Relaxed structures: Ag3CuAl2

In Ag3CuAl2, every Ag atom was replaced by Ti or Ru. Each began in the structure of Ag3CuAl2, and the atoms and the lattice relaxed within its symmetry.

Ag3CuAl2 (P3m1), relaxed in AM05 (VASP):
{"group": "P3m1", "cell": {"a": 2.847, "c": 13.304}, "sites": [["Ag", "1a", 0, 0, 0.252], ["Ag", "1c", "2/3", "1/3", 0.0729], ["Ag", "1c", "2/3", "1/3", 0.7546], ["Al", "1a", 0, 0, 0.5877], ["Al", "1c", "2/3", "1/3", 0.418], ["Cu", "1a", 0, 0, 0.9149]]}

Ag3CuAl2 (P3m1), relaxed in r2SCAN+SOC (our DFT code):
{"group": "P3m1", "cell": {"a": 2.861, "c": 13.432}, "sites": [["Ag", "1a", 0, 0, 0.2528], ["Ag", "1c", "2/3", "1/3", 0.0723], ["Ag", "1c", "2/3", "1/3", 0.7543], ["Al", "1a", 0, 0, 0.5868], ["Al", "1c", "2/3", "1/3", 0.4194], ["Cu", "1a", 0, 0, 0.9143]]}

Ti3CuAl2 (P3m1), relaxed in AM05 (VASP):
{"group": "P3m1", "cell": {"a": 2.867, "c": 13.165}, "sites": [["Al", "1a", 0, 0, 0.5876], ["Al", "1c", "2/3", "1/3", 0.4176], ["Cu", "1a", 0, 0, 0.9162], ["Ti", "1a", 0, 0, 0.2452], ["Ti", "1c", "2/3", "1/3", 0.0769], ["Ti", "1c", "2/3", "1/3", 0.7566]]}

Ti3CuAl2 (P3m1), relaxed in r2SCAN+SOC (our DFT code):
{"group": "P3m1", "cell": {"a": 2.894, "c": 13.168}, "sites": [["Al", "1a", 0, 0, 0.5869], ["Al", "1c", "2/3", "1/3", 0.4186], ["Cu", "1a", 0, 0, 0.9158], ["Ti", "1a", 0, 0, 0.2459], ["Ti", "1c", "2/3", "1/3", 0.0765], ["Ti", "1c", "2/3", "1/3", 0.7562]]}

Ru3CuAl2 (P3m1), relaxed in PBEsol (our DFT code):
{"group": "P3m1", "cell": {"a": 2.738, "c": 12.582}, "sites": [["Al", "1a", 0, 0, 0.5948], ["Al", "1c", "2/3", "1/3", 0.408], ["Cu", "1a", 0, 0, 0.9167], ["Ru", "1a", 0, 0, 0.2451], ["Ru", "1c", "2/3", "1/3", 0.0839], ["Ru", "1c", "2/3", "1/3", 0.7514]]}

Ru3CuAl2 (P3m1), relaxed in AM05 (VASP):
{"group": "P3m1", "cell": {"a": 2.727, "c": 12.589}, "sites": [["Al", "1a", 0, 0, 0.5943], ["Al", "1c", "2/3", "1/3", 0.4081], ["Cu", "1a", 0, 0, 0.9171], ["Ru", "1a", 0, 0, 0.2444], ["Ru", "1c", "2/3", "1/3", 0.0846], ["Ru", "1c", "2/3", "1/3", 0.7515]]}

Ru3CuAl2 (P3m1), relaxed in r2SCAN+SOC (our DFT code):
{"group": "P3m1", "cell": {"a": 2.749, "c": 12.595}, "sites": [["Al", "1a", 0, 0, 0.5944], ["Al", "1c", "2/3", "1/3", 0.4085], ["Cu", "1a", 0, 0, 0.9164], ["Ru", "1a", 0, 0, 0.2461], ["Ru", "1c", "2/3", "1/3", 0.0845], ["Ru", "1c", "2/3", "1/3", 0.7502]]}

Ru3CuAl2 (P3m1), held on the lattice of Ag3CuAl2, relaxed in r2SCAN (our DFT code):
{"group": "P3m1", "cell": {"a": 2.862, "c": 13.438}, "sites": [["Al", "1a", 0, 0, 0.6065], ["Al", "1c", "2/3", "1/3", 0.3956], ["Cu", "1a", 0, 0, 0.919], ["Ru", "1a", 0, 0, 0.2392], ["Ru", "1c", "2/3", "1/3", 0.0875], ["Ru", "1c", "2/3", "1/3", 0.7521]]}

Ru3CuAl2 (P3m1), held on the lattice of Ag3CuAl2, relaxed in PBEsol (our DFT code):
{"group": "P3m1", "cell": {"a": 2.851, "c": 13.296}, "sites": [["Al", "1a", 0, 0, 0.6071], ["Al", "1c", "2/3", "1/3", 0.3956], ["Cu", "1a", 0, 0, 0.9192], ["Ru", "1a", 0, 0, 0.2378], ["Ru", "1c", "2/3", "1/3", 0.0853], ["Ru", "1c", "2/3", "1/3", 0.755]]}

Ru3CuAl2 (P3m1), held on the lattice of Ag3CuAl2, relaxed in AM05 (VASP):
{"group": "P3m1", "cell": {"a": 2.847, "c": 13.306}, "sites": [["Al", "1a", 0, 0, 0.6053], ["Al", "1c", "2/3", "1/3", 0.3967], ["Cu", "1a", 0, 0, 0.9193], ["Ru", "1a", 0, 0, 0.2378], ["Ru", "1c", "2/3", "1/3", 0.0869], ["Ru", "1c", "2/3", "1/3", 0.7539]]}

Ru3CuAl2 (P3m1), held on the lattice of Ag3CuAl2, relaxed in r2SCAN+SOC (our DFT code):
{"group": "P3m1", "cell": {"a": 2.861, "c": 13.432}, "sites": [["Al", "1a", 0, 0, 0.6062], ["Al", "1c", "2/3", "1/3", 0.3959], ["Cu", "1a", 0, 0, 0.919], ["Ru", "1a", 0, 0, 0.2394], ["Ru", "1c", "2/3", "1/3", 0.0875], ["Ru", "1c", "2/3", "1/3", 0.7521]]}
